Relaxed structures: Cd2HgSSe2

Films of Cd2HgSSe2 were cut with (100) or (110) faces. Each has the bulk's composition, and bare surfaces. Indices refer to the conventional cell of the ordered crystal (Cmc21). The in-plane lattice was held at the bulk's, and all atoms relaxed.

Cd2HgSSe2 (Cmc21), relaxed in r2SCAN+D3(BJ)-ATM:
{"group": "Cmc2_1", "cell": {"a": 12.81, "b": 7.393, "c": 6.978}, "sites": [["Cd", "8b", 0.162, 0.328, 0.5161], ["Hg", "4a", 0, 0.1588, 0.9988], ["S", "4a", 0, 0.1646, 0.6321], ["Se", "8b", 0.166, 0.3332, 0.1368]]}

The (100) surface of Cd2HgSSe2 (Cmc21), 12.8 Å film, relaxed in HSE06:
24
Lattice="7.4337 0 0 0 7.0038 0 0 0 23.6103" pbc="T T F"
Se 1.327 0.952 6.253
Se 6.107 4.454 6.253
Cd 0.901 3.384 7.013
Cd 6.533 6.886 7.013
Hg 2.519 0.078 8.417
Hg 4.915 3.58 8.417
S 4.946 0.973 8.619
S 2.488 4.475 8.619
Se 1.245 1.001 10.65
Se 6.188 4.503 10.65
Cd 6.141 0.172 10.754
Cd 1.293 3.674 10.754
Cd 2.424 0.172 12.856
Cd 5.009 3.674 12.856
Se 4.962 1.001 12.961
Se 2.471 4.503 12.961
S 1.229 0.973 14.992
S 6.204 4.475 14.992
Hg 6.236 0.078 15.194
Hg 1.198 3.58 15.194
Cd 4.618 3.384 16.597
Cd 2.816 6.886 16.597
Se 5.044 0.952 17.357
Se 2.39 4.454 17.357

The (100) surface of Cd2HgSSe2 (Cmc21), 12.8 Å film, relaxed in PBEsol:
24
Lattice="7.3607 0 0 0 6.9438 0 0 0 23.6103" pbc="T T F"
Se 1.314 0.956 6.29
Se 6.047 4.428 6.29
Cd 0.871 3.351 7.105
Cd 6.49 6.823 7.105
Hg 2.475 0.06 8.448
Hg 4.886 3.532 8.448
S 4.883 0.962 8.66
S 2.478 4.434 8.66
Se 1.229 0.999 10.659
Se 6.132 4.471 10.659
Cd 6.078 0.175 10.766
Cd 1.283 3.647 10.766
Cd 2.398 0.175 12.844
Cd 4.963 3.647 12.844
Se 4.909 0.999 12.952
Se 2.451 4.471 12.952
S 1.202 0.962 14.95
S 6.158 4.434 14.95
Hg 6.155 0.06 15.163
Hg 1.205 3.532 15.163
Cd 4.551 3.351 16.506
Cd 2.809 6.823 16.506
Se 4.994 0.956 17.32
Se 2.367 4.428 17.32

The (100) surface of Cd2HgSSe2 (Cmc21), 12.8 Å film, relaxed in r2SCAN:
24
Lattice="7.4255 0 0 0 7.0045 0 0 0 23.6103" pbc="T T F"
Se 1.323 0.96 6.242
Se 6.103 4.462 6.242
Cd 0.883 3.376 7.051
Cd 6.543 6.878 7.051
Hg 2.507 0.069 8.405
Hg 4.918 3.571 8.405
S 4.939 0.969 8.633
S 2.487 4.471 8.633
Se 1.239 1.01 10.644
Se 6.186 4.512 10.644
Cd 6.133 0.177 10.768
Cd 1.292 3.679 10.768
Cd 2.421 0.177 12.842
Cd 5.005 3.679 12.842
Se 4.952 1.01 12.966
Se 2.473 4.512 12.966
S 1.226 0.969 14.978
S 6.199 4.471 14.978
Hg 6.22 0.069 15.205
Hg 1.205 3.571 15.205
Cd 4.596 3.376 16.56
Cd 2.83 6.878 16.56
Se 5.035 0.96 17.368
Se 2.39 4.462 17.368

The (100) surface of Cd2HgSSe2 (Cmc21), 12.8 Å film, relaxed in r2SCAN+D3(BJ)-ATM:
24
Lattice="7.3928 0 0 0 6.9778 0 0 0 23.6103" pbc="T T F"
Se 1.327 0.956 6.25
Se 6.066 4.444 6.25
Cd 0.874 3.363 7.067
Cd 6.519 6.851 7.067
Hg 2.499 0.068 8.416
Hg 4.894 3.557 8.416
S 4.92 0.966 8.647
S 2.473 4.455 8.647
Se 1.236 1.007 10.645
Se 6.157 4.496 10.645
Cd 6.108 0.177 10.776
Cd 1.285 3.666 10.776
Cd 2.411 0.177 12.834
Cd 4.981 3.666 12.834
Se 4.932 1.007 12.966
Se 2.461 4.496 12.966
S 1.223 0.966 14.963
S 6.169 4.455 14.963
Hg 6.195 0.068 15.195
Hg 1.197 3.557 15.195
Cd 4.57 3.363 16.543
Cd 2.822 6.851 16.543
Se 5.023 0.956 17.36
Se 2.37 4.444 17.36

The (110) surface of Cd2HgSSe2 (Cmc21), 12.8 Å film, relaxed in HSE06:
24
Lattice="7.0038 0 0 0 7.4364 0 0 0 23.7293" pbc="T T F"
Se 4.471 4.154 6.317
S 0.926 6.928 6.42
Hg 3.233 6.303 6.897
Cd 6.855 4.794 7.01
Cd 0.161 0.628 8.541
Se 4.493 0.54 8.605
Cd 3.704 3.079 8.613
Se 1.014 3.14 8.689
S 4.498 4.304 10.745
Cd 3.687 6.738 10.815
Se 1.013 6.83 10.769
Hg 0.076 4.327 10.928
Hg 3.578 3.112 12.801
Cd 0.185 0.701 12.914
Se 4.515 0.609 12.96
S 0.996 3.135 12.985
Se 4.515 4.299 15.04
Cd 0.202 4.36 15.116
Se 0.991 6.899 15.124
Cd 3.663 6.811 15.188
Cd 3.354 2.645 16.72
Hg 6.735 1.136 16.832
S 4.428 0.511 17.31
Se 0.969 3.285 17.413

The (110) surface of Cd2HgSSe2 (Cmc21), 12.8 Å film, relaxed in PBEsol:
24
Lattice="6.9438 0 0 0 7.3622 0 0 0 23.7293" pbc="T T F"
Se 4.446 4.091 6.359
S 0.91 6.871 6.457
Hg 3.191 6.212 6.964
Cd 6.791 4.764 7.104
Se 4.457 0.535 8.631
Cd 0.159 0.609 8.579
Cd 3.679 3.055 8.646
Se 1.016 3.097 8.729
S 4.456 4.262 10.751
Cd 3.659 6.67 10.818
Se 1.011 6.765 10.784
Hg 0.065 4.284 10.937
Hg 3.537 3.081 12.792
Se 4.483 0.6 12.945
Cd 0.187 0.695 12.911
S 0.984 3.103 12.978
Se 4.488 4.268 15
Cd 0.207 4.31 15.083
Se 0.985 6.83 15.099
Cd 3.631 6.756 15.15
Cd 3.319 2.601 16.626
Hg 6.663 1.152 16.766
S 4.381 0.494 17.272
Se 0.974 3.274 17.37

The (110) surface of Cd2HgSSe2 (Cmc21), 12.8 Å film, relaxed in r2SCAN:
24
Lattice="7.0045 0 0 0 7.4278 0 0 0 23.7293" pbc="T T F"
Se 4.5 4.111 6.321
S 0.907 6.963 6.436
Hg 3.173 6.201 6.862
Cd 6.842 4.836 7.074
Se 4.494 0.508 8.569
Cd 0.153 0.651 8.583
Cd 3.72 3.04 8.622
Se 1.032 3.153 8.701
S 4.505 4.298 10.728
Cd 3.701 6.733 10.79
Se 1.029 6.836 10.784
Hg 0.08 4.33 10.95
Hg 3.582 3.1 12.779
Se 4.531 0.595 12.945
Cd 0.199 0.697 12.939
S 1.003 3.133 13.001
Se 4.534 4.278 15.028
Cd 0.218 4.391 15.108
Cd 3.656 6.779 15.146
Se 0.991 6.922 15.16
Cd 3.34 2.595 16.655
Hg 6.675 1.229 16.867
S 4.41 0.468 17.294
Se 0.997 3.32 17.409

The (110) surface of Cd2HgSSe2 (Cmc21), 12.8 Å film, relaxed in r2SCAN+D3(BJ)-ATM:
24
Lattice="6.9778 0 0 0 7.3954 0 0 0 23.7293" pbc="T T F"
Se 4.485 4.073 6.329
S 0.901 6.947 6.449
Hg 3.152 6.155 6.865
Cd 6.811 4.824 7.097
Se 4.478 0.492 8.573
Cd 0.154 0.656 8.602
Cd 3.708 3.014 8.631
Se 1.031 3.148 8.72
S 4.49 4.273 10.726
Cd 3.69 6.699 10.791
Se 1.028 6.811 10.792
Hg 0.077 4.319 10.962
Hg 3.565 3.079 12.767
Se 4.517 0.587 12.938
Cd 0.201 0.699 12.939
S 1.001 3.125 13.003
Se 4.52 4.25 15.009
Cd 0.219 4.384 15.099
Cd 3.643 6.742 15.128
Se 0.989 6.906 15.157
Cd 3.322 2.574 16.632
Hg 6.641 1.243 16.864
S 4.39 0.451 17.28
Se 0.996 3.325 17.401
